Relaxed structures: ScCu2

In ScCu2, every Cu atom was replaced by Ag or Au. Each began in the structure of ScCu2, and the atoms and the lattice relaxed within its symmetry.

ScCu2 (I4/mmm), relaxed in optB86b-vdW (VASP):
{"group": "I4/mmm", "cell": {"a": 3.281, "c": 8.29}, "sites": [["Cu", "4e", 0, 0, 0.327], ["Sc", "2a", 0, 0, 0]]}

ScAg2 (I4/mmm), relaxed in optB86b-vdW (VASP):
{"group": "I4/mmm", "cell": {"a": 3.525, "c": 8.864}, "sites": [["Ag", "4e", 0, 0, 0.3336], ["Sc", "2a", 0, 0, 0]]}

ScAu2 (I4/mmm), relaxed in optB86b-vdW (VASP):
{"group": "I4/mmm", "cell": {"a": 3.531, "c": 8.763}, "sites": [["Au", "4e", 0, 0, 0.3369], ["Sc", "2a", 0, 0, 0]]}

ScAg2 (I4/mmm), held on the lattice of ScCu2, relaxed in optB86b-vdW (VASP):
{"group": "I4/mmm", "cell": {"a": 3.281, "c": 8.29}, "sites": [["Ag", "4e", 0, 0, 0.3334], ["Sc", "2a", 0, 0, 0]]}

ScAg2 (I4/mmm), held on the lattice of ScCu2, relaxed in r2SCAN (our DFT code):
{"group": "I4/mmm", "cell": {"a": 3.268, "c": 8.325}, "sites": [["Ag", "4e", 0, 0, 0.3331], ["Sc", "2a", 0, 0, 0]]}
